Hexagonal Cu12AlSn3 from first principles

This crystal was derived from Cu3Sn (P63/mmc) by replacing 25% of the Sn by Al in an ordered pattern.

How was it computed?
VASP relaxed the cell in r2SCAN, with PBE PAW potentials (Al, Cu, Sn_d), a 500 eV cutoff, Gaussian smearing of 0.1 eV. A copy was also relaxed with PBEsol (GPAW) and the machine-learned potential PET-OMat-S.

Computing times, on virtual CPUs of a shared Intel Xeon server
Method | k-points | One run
r2SCAN (VASP) | 7×7×4 | not given
PBEsol (GPAW) | 7×7×4 | 2.2 min on 8 CPUs
MGGAC (VASP) | 7×7×4 | not given
PET-OMat-S | n/a | under 1 s on 1 CPU
One run is the wall time to compute the 16-atom cell from scratch, at fixed geometry with those k-points, plus any analysis of its bands, orbitals and charges, which differs between methods.

The density of states is a broadened average over interpolated bands, and can be 20% or more from the value at the Fermi level itself. The k-mesh alone can make changes of about 3% in the density of states, so its trend here is hardly resolved.

Where are the atoms?
The crystal is hexagonal (P-6m2). Its primitive cell in extended XYZ format, in Å:
16
Lattice="5.4126 0 0 -2.7063 4.6875 0 0 0 8.5636" pbc="T T T"
Cu 2.706 3.211 1.07
Cu 2.706 3.229 5.352
Cu 0 1.518 3.148
Cu 0 1.518 7.556
Cu -1.392 3.929 3.148
Cu -1.392 3.929 7.556
Cu 4.134 0.738 1.07
Cu 4.15 0.729 5.352
Cu 1.279 0.738 1.07
Cu 1.263 0.729 5.352
Cu 1.392 3.929 3.148
Cu 1.392 3.929 7.556
Al 0 3.125 1.07
Sn 0 3.125 5.352
Sn 2.706 1.562 3.201
Sn 2.706 1.562 7.504

What does the calculation predict?
Method | Formation energy (eV/atom) | Volume per atom (Å³) | Bulk modulus (GPa) | Density of states within 0.4 eV of E_F (states/eV per atom)
r2SCAN | −0.014 | 13.58 | n/a | 0.28
PBEsol | −0.061 | 13.46 | n/a | 0.30
PET-OMat-S | −0.035 | 13.95 | 109 | n/a

It has no band gap in r2SCAN, and the states at the Fermi level are mainly Cu d and Cu p.

What is known of its stability?
At 0 K, PET-OMat-S finds no imaginary vibration in a supercell of 64 atoms. Its r2SCAN energy of mixing from Cu3Sn and Cu3Al in the P63/mmc structure is +17 meV/atom.